Relaxed structures: Hf4ZnN2S

One point defect at a time was put into Hf4ZnN2S: N vacancy; S vacancy; N interstitial. The perfect cell has 32 atoms. Its lattice was held, and the atoms relaxed.

Hf4ZnN2S (P-6m2), relaxed in r2SCAN+D3(BJ)-ATM:
{"group": "P-6m2", "cell": {"a": 3.262, "c": 12.81}, "sites": [["Hf", "2g", 0, 0, 0.3603], ["Hf", "2i", "2/3", "1/3", 0.1695], ["N", "2h", "1/3", "2/3", 0.2614], ["S", "1f", "2/3", "1/3", 0.5], ["Zn", "1a", 0, 0, 0]]}

A neutral N vacancy in Hf4ZnN2S (P-6m2), 32-atom cell, relaxed in r2SCAN:
{"group": "P3m1", "cell": {"a": 6.541, "c": 12.843}, "sites": [["Hf", "1b", "1/3", "2/3", 0.1724], ["Hf", "1b", "1/3", "2/3", 0.8284], ["Hf", "1c", "2/3", "1/3", 0.359], ["Hf", "1c", "2/3", "1/3", 0.6415], ["Hf", "3d", 0.1665, 0.333, 0.3612], ["Hf", "3d", 0.1671, 0.3341, 0.64], ["Hf", "3d", 0.3324, 0.1662, 0.8304], ["Hf", "3d", 0.3407, 0.1703, 0.1681], ["N", "1a", 0, 0, 0.7373], ["N", "3d", 0.0006, 0.5003, 0.2629], ["N", "3d", 0.5004, 0.0008, 0.7377], ["S", "1b", "1/3", "2/3", 0.4976], ["S", "3d", 0.3347, 0.1673, 0.5009], ["Zn", "1c", "2/3", "1/3", 0.9998], ["Zn", "3d", 0.1706, 0.3411, 0.9997]]}

A neutral N vacancy in Hf4ZnN2S (P-6m2), 32-atom cell, relaxed in PBEsol:
{"group": "P3m1", "cell": {"a": 6.495, "c": 12.768}, "sites": [["Hf", "1b", "1/3", "2/3", 0.1724], ["Hf", "1b", "1/3", "2/3", 0.8284], ["Hf", "1c", "2/3", "1/3", 0.3598], ["Hf", "1c", "2/3", "1/3", 0.641], ["Hf", "3d", 0.1669, 0.3338, 0.6395], ["Hf", "3d", 0.168, 0.336, 0.3623], ["Hf", "3d", 0.3323, 0.1661, 0.83], ["Hf", "3d", 0.3401, 0.1701, 0.168], ["N", "1a", 0, 0, 0.7373], ["N", "3d", 0.0002, 0.5001, 0.2623], ["N", "3d", 0.5003, 0.0007, 0.7379], ["S", "1b", "1/3", "2/3", 0.498], ["S", "3d", 0.3343, 0.1672, 0.5006], ["Zn", "1c", "2/3", "1/3", 0.9999], ["Zn", "3d", 0.1697, 0.3395, 0.9998]]}

A neutral N vacancy in Hf4ZnN2S (P-6m2), 32-atom cell, relaxed in r2SCAN+D3(BJ)-ATM:
{"group": "P3m1", "cell": {"a": 6.524, "c": 12.81}, "sites": [["Hf", "1b", "1/3", "2/3", 0.1721], ["Hf", "1b", "1/3", "2/3", 0.8288], ["Hf", "1c", "2/3", "1/3", 0.3591], ["Hf", "1c", "2/3", "1/3", 0.6414], ["Hf", "3d", 0.1664, 0.3327, 0.3612], ["Hf", "3d", 0.1671, 0.3341, 0.6399], ["Hf", "3d", 0.3324, 0.1662, 0.8307], ["Hf", "3d", 0.3403, 0.1701, 0.1677], ["N", "1a", 0, 0, 0.7375], ["N", "3d", 0.0006, 0.5003, 0.2627], ["N", "3d", 0.5003, 0.0007, 0.7379], ["S", "1b", "1/3", "2/3", 0.4976], ["S", "3d", 0.3346, 0.1673, 0.5008], ["Zn", "1c", "2/3", "1/3", 0.9998], ["Zn", "3d", 0.1704, 0.3407, 0.9997]]}

A neutral S vacancy in Hf4ZnN2S (P-6m2), 32-atom cell, relaxed in r2SCAN:
{"group": "P-6m2", "cell": {"a": 6.541, "c": 12.843}, "sites": [["Hf", "2g", 0, 0, 0.1722], ["Hf", "2h", "1/3", "2/3", 0.3599], ["Hf", "6n", 0.0001, 0.5, 0.1702], ["Hf", "6n", 0.3347, 0.1674, 0.3621], ["N", "2i", "2/3", "1/3", 0.2633], ["N", "6n", 0.1663, 0.3326, 0.2637], ["S", "3k", 0.0007, 0.5003, 0.5], ["Zn", "1c", "1/3", "2/3", 0], ["Zn", "3j", 0.3219, 0.161, 0]]}

A neutral S vacancy in Hf4ZnN2S (P-6m2), 32-atom cell, relaxed in PBEsol:
{"group": "P-6m2", "cell": {"a": 6.495, "c": 12.768}, "sites": [["Hf", "2g", 0, 0, 0.1727], ["Hf", "2h", "1/3", "2/3", 0.3606], ["Hf", "6n", 0.0001, 0.5, 0.1709], ["Hf", "6n", 0.3351, 0.1675, 0.3626], ["N", "2i", "2/3", "1/3", 0.2643], ["N", "6n", 0.1662, 0.3324, 0.264], ["S", "3k", 0.0009, 0.5005, 0.5], ["Zn", "1c", "1/3", "2/3", 0], ["Zn", "3j", 0.3257, 0.1629, 0]]}

A neutral S vacancy in Hf4ZnN2S (P-6m2), 32-atom cell, relaxed in r2SCAN+D3(BJ)-ATM:
{"group": "P-6m2", "cell": {"a": 6.524, "c": 12.81}, "sites": [["Hf", "2g", 0, 0, 0.1717], ["Hf", "2h", "1/3", "2/3", 0.3599], ["Hf", "6n", 0, 0.5, 0.1698], ["Hf", "6n", 0.3343, 0.1671, 0.3622], ["N", "2i", "2/3", "1/3", 0.2633], ["N", "6n", 0.1663, 0.3326, 0.2635], ["S", "3k", 0.0007, 0.5004, 0.5], ["Zn", "1c", "1/3", "2/3", 0], ["Zn", "3j", 0.3223, 0.1612, 0]]}

A neutral N interstitial in Hf4ZnN2S (P-6m2), 32-atom cell, relaxed in r2SCAN:
{"group": "P-6m2", "cell": {"a": 6.541, "c": 12.843}, "sites": [["Hf", "2g", 0, 0, 0.1556], ["Hf", "2h", "1/3", "2/3", 0.3619], ["Hf", "6n", 0.0009, 0.5004, 0.1742], ["Hf", "6n", 0.3324, 0.1662, 0.3601], ["N", "1a", 0, 0, 0], ["N", "2i", "2/3", "1/3", 0.2633], ["N", "6n", 0.1643, 0.3286, 0.2639], ["S", "1b", 0, 0, 0.5], ["S", "3k", 0.5002, 0.0004, 0.5], ["Zn", "1c", "1/3", "2/3", 0], ["Zn", "3j", 0.3722, 0.1861, 0]]}

A neutral N interstitial in Hf4ZnN2S (P-6m2), 32-atom cell, relaxed in PBEsol:
{"group": "P-6m2", "cell": {"a": 6.495, "c": 12.768}, "sites": [["Hf", "2g", 0, 0, 0.1574], ["Hf", "2h", "1/3", "2/3", 0.3625], ["Hf", "6n", 0.0012, 0.5006, 0.1744], ["Hf", "6n", 0.3323, 0.1662, 0.3608], ["N", "1a", 0, 0, 0], ["N", "2i", "2/3", "1/3", 0.2634], ["N", "6n", 0.1645, 0.329, 0.2638], ["S", "1b", 0, 0, 0.5], ["S", "3k", 0.5002, 0.0004, 0.5], ["Zn", "1c", "1/3", "2/3", 0], ["Zn", "3j", 0.3729, 0.1864, 0]]}

A neutral N interstitial in Hf4ZnN2S (P-6m2), 32-atom cell, relaxed in r2SCAN+D3(BJ)-ATM:
{"group": "P-6m2", "cell": {"a": 6.524, "c": 12.81}, "sites": [["Hf", "2g", 0, 0, 0.1558], ["Hf", "2h", "1/3", "2/3", 0.362], ["Hf", "6n", 0.0009, 0.5005, 0.1739], ["Hf", "6n", 0.3326, 0.1663, 0.3603], ["N", "1a", 0, 0, 0], ["N", "2i", "2/3", "1/3", 0.2631], ["N", "6n", 0.1643, 0.3287, 0.2638], ["S", "1b", 0, 0, 0.5], ["S", "3k", 0.5002, 0.0004, 0.5], ["Zn", "1c", "1/3", "2/3", 0], ["Zn", "3j", 0.3723, 0.1861, 0]]}
